Relaxed structures: Sc3YO6

In Sc3YO6, a fraction x of the Y atoms was replaced by Ga. Every composition used one cell of 20 atoms with 2 of these sites, and the atoms and the lattice relaxed.

Sc6YGaO12 (R-3), relaxed in PBEsol:
{"group": "R-3", "cell": {"a": 9.0, "c": 10.156}, "sites": [["Ga", "3a", 0, 0, 0], ["O", "18f", 0.0254, 0.2286, 0.3994], ["O", "18f", 0.0293, 0.1847, 0.8769], ["Sc", "18f", 0.0375, 0.2622, 0.2015], ["Y", "3b", 0, 0, 0.5]]}

Sc6YGaO12 (R-3), relaxed in r2SCAN+D3(BJ):
{"group": "R-3", "cell": {"a": 9.018, "c": 10.151}, "sites": [["Ga", "3a", 0, 0, 0], ["O", "18f", 0.0249, 0.2282, 0.3989], ["O", "18f", 0.0291, 0.1843, 0.8777], ["Sc", "18f", 0.0373, 0.2621, 0.2008], ["Y", "3b", 0, 0, 0.5]]}

Sc3GaO6 (R-3), relaxed in r2SCAN+D3(BJ):
{"group": "R-3", "cell": {"a": 8.75, "c": 10.194}, "sites": [["Ga", "3a", 0, 0, 0], ["Ga", "3b", 0, 0, 0.5], ["O", "18f", 0.0249, 0.2074, 0.4004], ["O", "18f", 0.0273, 0.1868, 0.8792], ["Sc", "18f", 0.0422, 0.2675, 0.2055]]}
